Relaxed structures: MgSiO3

In MgSiO3, one Si atom in 8 was replaced by W or Re. All runs used one cell of 40 atoms, in which the atoms and the lattice relaxed.

W substituting for Si in MgSiO3 (R-3), 1 in 8, spin-polarized, relaxed in r2SCAN:
{"group": "R3", "cell": {"a": 9.615, "c": 13.598}, "sites": [["Mg", "3a", 0, 0, 0.1394], ["Mg", "3a", 0, 0, 0.8588], ["Mg", "9b", 0.0008, 0.4987, 0.8617], ["Mg", "9b", 0.1681, 0.8286, 0.4744], ["O", "9b", 0.0011, 0.1812, 0.072], ["O", "9b", 0.0051, 0.691, 0.0719], ["O", "9b", 0.0201, 0.1609, 0.7396], ["O", "9b", 0.0239, 0.8517, 0.5922], ["O", "9b", 0.0269, 0.3526, 0.5939], ["O", "9b", 0.1533, 0.675, 0.5923], ["O", "9b", 0.1651, 0.4691, 0.0787], ["O", "9b", 0.1796, 0.1511, 0.256], ["Si", "3a", 0, 0, 0.6564], ["Si", "9b", 0.0121, 0.505, 0.6578], ["Si", "9b", 0.1661, 0.8327, 0.6755], ["W", "3a", 0, 0, 0.3474]]}

W substituting for Si in MgSiO3 (R-3), 1 in 8, spin-polarized, relaxed in PBEsol:
{"group": "R3", "cell": {"a": 9.641, "c": 13.619}, "sites": [["Mg", "3a", 0, 0, 0.1391], ["Mg", "3a", 0, 0, 0.8593], ["Mg", "9b", 0.0008, 0.4987, 0.8622], ["Mg", "9b", 0.1678, 0.8288, 0.4738], ["O", "9b", 0.0014, 0.1818, 0.0724], ["O", "9b", 0.0053, 0.6913, 0.0721], ["O", "9b", 0.02, 0.1607, 0.7397], ["O", "9b", 0.0244, 0.8519, 0.592], ["O", "9b", 0.0271, 0.3527, 0.5937], ["O", "9b", 0.1531, 0.6753, 0.5922], ["O", "9b", 0.1663, 0.4698, 0.0786], ["O", "9b", 0.179, 0.1504, 0.2559], ["Si", "3a", 0, 0, 0.6565], ["Si", "9b", 0.0119, 0.5051, 0.658], ["Si", "9b", 0.1662, 0.8328, 0.6754], ["W", "3a", 0, 0, 0.347]]}

Re substituting for Si in MgSiO3 (R-3), 1 in 8, spin-polarized, relaxed in r2SCAN:
{"group": "R3", "cell": {"a": 9.604, "c": 13.603}, "sites": [["Mg", "3a", 0, 0, 0.1389], ["Mg", "3a", 0, 0, 0.8591], ["Mg", "9b", 0.1645, 0.334, 0.1948], ["Mg", "9b", 0.1677, 0.8279, 0.4741], ["O", "9b", 0.0013, 0.1819, 0.0722], ["O", "9b", 0.0055, 0.6913, 0.0721], ["O", "9b", 0.0204, 0.1609, 0.7396], ["O", "9b", 0.0242, 0.852, 0.5923], ["O", "9b", 0.027, 0.3531, 0.5938], ["O", "9b", 0.1527, 0.6745, 0.5925], ["O", "9b", 0.1641, 0.4704, 0.0784], ["O", "9b", 0.178, 0.1526, 0.2563], ["Re", "3a", 0, 0, 0.3463], ["Si", "3a", 0, 0, 0.6567], ["Si", "9b", 0.0109, 0.5044, 0.6581], ["Si", "9b", 0.1661, 0.8327, 0.6755]]}

Re substituting for Si in MgSiO3 (R-3), 1 in 8, spin-polarized, relaxed in PBEsol:
{"group": "R3", "cell": {"a": 9.63, "c": 13.622}, "sites": [["Mg", "3a", 0, 0, 0.1387], ["Mg", "3a", 0, 0, 0.8597], ["Mg", "9b", 0.1645, 0.3341, 0.1952], ["Mg", "9b", 0.1674, 0.8279, 0.4735], ["O", "9b", 0.0015, 0.1825, 0.0726], ["O", "9b", 0.0057, 0.6917, 0.0724], ["O", "9b", 0.0204, 0.1607, 0.7398], ["O", "9b", 0.0246, 0.8522, 0.5921], ["O", "9b", 0.0272, 0.3533, 0.5936], ["O", "9b", 0.1524, 0.6748, 0.5923], ["O", "9b", 0.1651, 0.4711, 0.0782], ["O", "9b", 0.1774, 0.1522, 0.2564], ["Re", "3a", 0, 0, 0.3458], ["Si", "3a", 0, 0, 0.6568], ["Si", "9b", 0.0106, 0.5044, 0.6583], ["Si", "9b", 0.1662, 0.8327, 0.6753]]}

Re substituting for Si in MgSiO3 (R-3), 1 in 8, spin-polarized, relaxed in HSE06:
{"group": "R3", "cell": {"a": 9.588, "c": 13.61}, "sites": [["Mg", "3a", 0, 0, 0.1379], ["Mg", "3a", 0, 0, 0.8597], ["Mg", "9b", 0.1647, 0.3344, 0.1952], ["Mg", "9b", 0.1679, 0.8279, 0.4737], ["O", "9b", 0.0013, 0.1823, 0.0719], ["O", "9b", 0.0054, 0.6915, 0.0718], ["O", "9b", 0.0205, 0.1609, 0.7394], ["O", "9b", 0.0245, 0.8523, 0.5926], ["O", "9b", 0.027, 0.3532, 0.5941], ["O", "9b", 0.1524, 0.6746, 0.5926], ["O", "9b", 0.1649, 0.4709, 0.0783], ["O", "9b", 0.1777, 0.1525, 0.2567], ["Re", "3a", 0, 0, 0.3457], ["Si", "3a", 0, 0, 0.6572], ["Si", "9b", 0.0108, 0.5045, 0.6585], ["Si", "9b", 0.1661, 0.8328, 0.675]]}
